Monoclinic Ba4Mg3CoF16 from first principles

The starting structure is that of Ba3SrMg4F16 (Cm), with the Mg on one of its sites replaced by Co, and Sr replaced by Ba.

VASP relaxed the atoms and the lattice in PBE+U, with PBE PAW potentials (F, Mg, Co, Ba_sv_GW), a 520 eV cutoff, Gaussian smearing of 0.05 eV, U = 3.32 eV on Co d and 6×6×6 k-points along the computed cell's own vectors. r2SCAN was run once at that geometry, with no U, from the same starting spins. The spins are collinear and spin–orbit coupling is left out, so no moment has an orbital part. An atom's moment is the part within a sphere round it, so the atoms' moments needn't add up to the cell's. In a test, such moments on V to Ni lay typically 0.2 to 0.4 μB from measured ordered moments.

Computing times, on virtual CPUs of a shared Intel Xeon server
Method | k-points | Work | Runs | Total CPU time
PBE+U (VASP) | 6×6×6 | 1 cell of 24 atoms, relaxed | 2 | 8.4 h
r2SCAN (VASP) | 6×6×6 | 1 cell of 24 atoms, fixed geometry | 1 | 8.3 h
A total includes any relaxation, mostly from another method's geometry, and further runs for band edges, spin states, other properties or references, whose cells and meshes can differ.

The PBE+U formation energy is against the pure elements, each relaxed by the same method but with no U on Co. It includes the fitted corrections of Wang et al. (2021) that the Materials Project uses: −0.462 eV for each F and −1.638 eV for each Co. In a test on known compounds, such values lay typically 0.05 eV per atom from measured enthalpies, and over 0.18 in one case of ten. It doesn't show whether the crystal is stable against other compounds.

The crystal is monoclinic (Cm). Its 24-atom cell in POSCAR format:
Ba4Mg3CoF16
1.0
0 -4.1548 0
-9.5147 2.0774 0.0546
-2.1589 2.0774 -9.2412
F Mg Co Ba
16 3 1 4
Direct
0.1587 0.6157 0.7017
0.1605 0.1168 0.2042
0.8375 0.5488 0.1262
0.8374 0.0446 0.6301
0.0289 0.2782 0.7796
0.028 0.7815 0.2746
0.9721 0.974 0.9702
0.9702 0.4812 0.4593
0.5793 0.1781 0.9804
0.5798 0.6824 0.4773
0.4206 0.7717 0.0695
0.4241 0.2785 0.5697
0.1963 0.3822 0.0104
0.1968 0.884 0.5097
0.8038 0.743 0.8646
0.8014 0.2439 0.3589
0.0841 0.1757 0.9926
0.0845 0.6791 0.4898
0.9163 0.7606 0.072
0.9158 0.2624 0.5691
0.6509 0.9726 0.3293
0.3507 0.4256 0.2759
0.3502 0.9222 0.7783
0.6518 0.4721 0.8316

Spin moments in μB, in the same order of atoms:
PBE+U: 0.00 0.00 0.00 0.03 0.02 0.00 0.00 0.02 0.00 0.00 0.00 0.05 0.00 0.00 0.00 0.03 0.00 0.00 0.00 2.80 0.00 0.00 0.00 0.00
r2SCAN: 0.00 0.00 0.00 0.04 0.03 0.00 0.00 0.03 0.00 0.00 0.00 0.06 0.00 0.00 0.00 0.04 0.00 0.00 0.00 2.77 0.00 0.00 0.00 0.00

Property | Method and value
Net spin moment of the 24-atom cell | PBE+U gives 3.00 μB, r2SCAN gives 3.00 μB
Formation energy | PBE+U gives −3.848 eV/atom
Volume | PBE+U gives 15.24 Å³ per atom

In PBE+U the state given has parallel spins, and a gap at the computed k-points. Its spins started with sizes of 4 μB on Co. The crystal was relaxed from a start with parallel spins. No other order was tried, so the true one is left open. The relaxation kept the symmetry of the atoms and their starting spins. Any distortions of under 0.02 Å were then averaged out.